Computed properties of Mn2Se3 (R-3)

Mn2Se3 was built from Mn2S3 (R-3c) by replacing S by Se.

How was it computed?
GPAW relaxed the cell in PBEsol, with GPAW's PBE PAW data sets, plane waves to 450 eV, Gaussian smearing of 0.1 eV. A copy was also relaxed with the machine-learned potential PET-OMat-S.

Computing times, on virtual CPUs of a shared Intel Xeon server
Method | k-points | One run
PBEsol (GPAW) | 7×7×7 | 1.7 min on 8 CPUs
revTPSS (VASP) | 7×7×7 | not given
HSE06 (VASP) | 4×4×4 | not given
PET-OMat-S | n/a | under 1 s on 1 CPU
One run is the wall time to compute the 10-atom cell from scratch, at fixed geometry with those k-points, plus any analysis of its bands, orbitals and charges, which differs between methods.

To within 0.02 Å, the relaxed crystal has the higher symmetry R-3c. In a test of crystals so near a higher symmetry, about one in twenty had stopped over 1 meV per atom short of its minimum. The formation energy's elemental references include antiferromagnetic fcc Mn. The density of states is a broadened average over interpolated bands, and can be 20% or more from the value at the Fermi level itself. Bulk Mn2Se3 was computed with one antiparallel order, which can lower its symmetry. At its relaxed geometry under PBEsol, the parallel order ends about 95 meV per magnetic atom higher, and no other order was tried.

Where are the atoms?
The crystal is trigonal (R-3). Its primitive cell in JSON:
{"lattice_angstrom": [[3.0503, 1.7611, 5.4427], [-3.0503, 1.7611, 5.4427], [0.0, -3.5222, 5.4427]], "species": ["Se", "Se", "Se", "Se", "Se", "Se", "Mn", "Mn", "Mn", "Mn"], "fractional": [[0.2499, 0.5758, 0.9246], [0.5758, 0.9246, 0.2499], [0.9246, 0.2499, 0.5758], [0.0754, 0.7501, 0.4242], [0.4242, 0.0754, 0.7501], [0.7501, 0.4242, 0.0754], [0.8366, 0.8366, 0.8366], [0.6632, 0.6632, 0.6632], [0.3368, 0.3368, 0.3368], [0.1634, 0.1634, 0.1634]]}

What is known of its stability?
At 0 K, PET-OMat-S finds no imaginary vibration in a supercell of 80 atoms.

What does the calculation predict?
Property | Method and value
Formation energy (eV/atom) | PBEsol gives −0.401, PET-OMat-S gives −0.443
Volume per atom (Å³) | PBEsol gives 17.54, PET-OMat-S gives 20.82
Bulk modulus (GPa) | PET-OMat-S gives 62
Density of states at E_F (states/eV per atom) | PBEsol gives 0.63

It has no band gap in PBEsol, and the states at the Fermi level are mainly Mn d.